Crystal record: Hf4AgGa (I422)

This crystal was built from Hf4PdGa (I422) by replacing Pd by Ag.

We optimised the atoms and lattice with plane-wave r2SCAN in our DFT code, keeping the symmetry. For comparison we relaxed it with the hybrid HSE06 (our DFT code).

Computing times, on virtual CPUs of a shared AMD EPYC server
Method | k-points | One run
r2SCAN (our DFT code) | 9×9×9 | 1.9 min on 1 CPU
revTPSS (VASP) | 9×9×9 | not given
HSE06 (our DFT code) | 7×7×7 | 77 s on 8 CPUs
One run is the wall time to compute the 6-atom cell from scratch, at fixed geometry with those k-points, plus any analysis of its bands, orbitals and charges, which differs between methods.

The plasma energy is the unscreened one, from the bands' slopes on the Fermi surface, which was sampled on a fine grid of its own, and not on the k-mesh. It is not the plasmon's energy, which is shifted by transitions between bands. Among metals that have been measured, Drude fits to optical data mostly come within 10% of such values for simple and noble metals. They are up to about 40% lower for transition metals and their compounds, and lower still for strongly correlated ones. The mean over directions is a root mean square, and can be far from the value in any one direction: here the values in the basal plane and along c differ by a factor of up to 1.7. Spin-orbit coupling can matter with Hf: in tests on metals with 5d elements, it lowered the plasma energy by 5% typically and 17% at most. The resistivity is only the part that phonons cause in a perfect, ordered crystal, by the Boltzmann equation with harmonic phonons and no thermal expansion. In tests, half of 74 compounds measured 1.1 to 2 times r2SCAN's value, or 1.2 to 2.1 times PBEsol's, in part from their defects. A quarter measured more, carbides often several times as much, and a few about a third less than was computed. Spin-orbit coupling is left out, and can matter with Hf: in tests with Ta, W, Re, Ir and Pt, leaving it out put the resistivity 4 to 36% low. With a mean free path under about 3 nm a real metal's resistivity begins to saturate. That is left out, and may be why PBEsol puts titanium's and vanadium's about 25% high. Vanadium's is 60% high in r2SCAN, which makes its coupling too strong. The mean over directions is the inverse of the mean conductivity, and is near a polycrystal's value. HSE06 tends to make a metal's bands too wide and its moments too large, so a GGA is often nearer to measurement.

The crystal is tetragonal (I422). Its primitive cell in extended XYZ format, in Å:
6
Lattice="-3.4253 3.4253 2.5649 3.4253 -3.4253 2.5649 3.4253 3.4253 -2.5649" pbc="T T T"
Ga 0 0 2.565
Ag 0 0 0
Hf 1.035 4.46 1.282
Hf 2.39 1.035 1.282
Hf -1.035 2.39 1.282
Hf 4.46 -1.035 1.282

Property | r2SCAN | HSE06
Formation energy (eV/atom) | −0.157 | −0.125
Volume per atom (Å³) | 20.06 | 20.39
Resistivity from phonons at 300 K (mean over directions), in μΩ cm | 120.1 | n/a
Drude plasma energy (mean over directions), in eV | 2.68 | n/a

It has no band gap in r2SCAN, and the states at the Fermi level are mainly Hf d. It has none in HSE06 either.

At 0 K, r2SCAN finds no imaginary vibration in a supercell of 48 atoms.